Crystal record: Ta3NbW2Mo2 (Pmm2)

Ta3NbW2Mo2 was built from Ta3NbW2Ru2 (Pmm2; itself made from TaRu by substitution) by replacing Ru by Mo.

How was it computed?
Structure relaxed by r2SCAN in our DFT code. Relaxed separately: PBEsol (our DFT code).

Computing times, on virtual CPUs of a shared AMD EPYC server
Method | k-points | One run
r2SCAN (our DFT code) | 12×6×6 | 2.2 min on 1 CPU
PBEsol (our DFT code) | 12×6×6 | 76 s on 1 CPU
OFR2 (VASP) | 12×6×6 | not given
r2SCAN+rVV10 (VASP) | 12×6×6 | not given
HSE06 (our DFT code) | 10×5×5 | 1.7 min on 6 CPUs
HISS+SOC (our DFT code) | 10×5×5 | 4.6 min on 16 CPUs
One run is the wall time to compute the 8-atom cell from scratch, at fixed geometry with those k-points, plus any analysis of its bands, orbitals and charges, which differs between methods.

The resistivity is only the part that phonons cause in a perfect, ordered crystal, by the Boltzmann equation with harmonic phonons and no thermal expansion. In tests, half of 74 compounds measured 1.1 to 2 times r2SCAN's value, or 1.2 to 2.1 times PBEsol's, in part from their defects. A quarter measured more, carbides often several times as much, and a few about a third less than was computed. Spin-orbit coupling is left out, and can matter with Ta or W: in tests with Ta, W, Re, Ir and Pt, leaving it out put the resistivity 4 to 36% low. The mean over directions is the inverse of the mean conductivity, and is near a polycrystal's value.

Where are the atoms?
data_Ta3NbW2Mo2
_symmetry_space_group_name_H-M 'Pmm2'
_symmetry_Int_Tables_number 25
_cell_length_a 3.219
_cell_length_b 6.439
_cell_length_c 6.447
_cell_angle_alpha 90
_cell_angle_beta 90
_cell_angle_gamma 90
loop_
_atom_site_label
_atom_site_fract_x
_atom_site_fract_y
_atom_site_fract_z
Nb1 0.5 0 0.7513
Mo1 0 0.2498 0.9998
Ta1 0.5 0 0.2489
Ta2 0.5 0.5 0.2488
Ta3 0.5 0.5 0.7511
W1 0 0.2498 0.5002

What does the calculation predict?
Formation energy (eV/atom): r2SCAN gives −0.133, PBEsol gives −0.134
Volume per atom (Å³): r2SCAN gives 16.70, PBEsol gives 16.39
Resistivity from phonons at 300 K (mean over directions), in μΩ cm: r2SCAN gives 5.8, PBEsol gives 4.6
Bulk modulus (GPa): PBEsol gives 251

It has no band gap in r2SCAN, and the states at the Fermi level are mainly W d, Mo d and Ta d. It has none in HSE06 or HISS+SOC either.

What is known of its stability?
At 0 K, r2SCAN finds no imaginary vibration in a supercell of 128 atoms.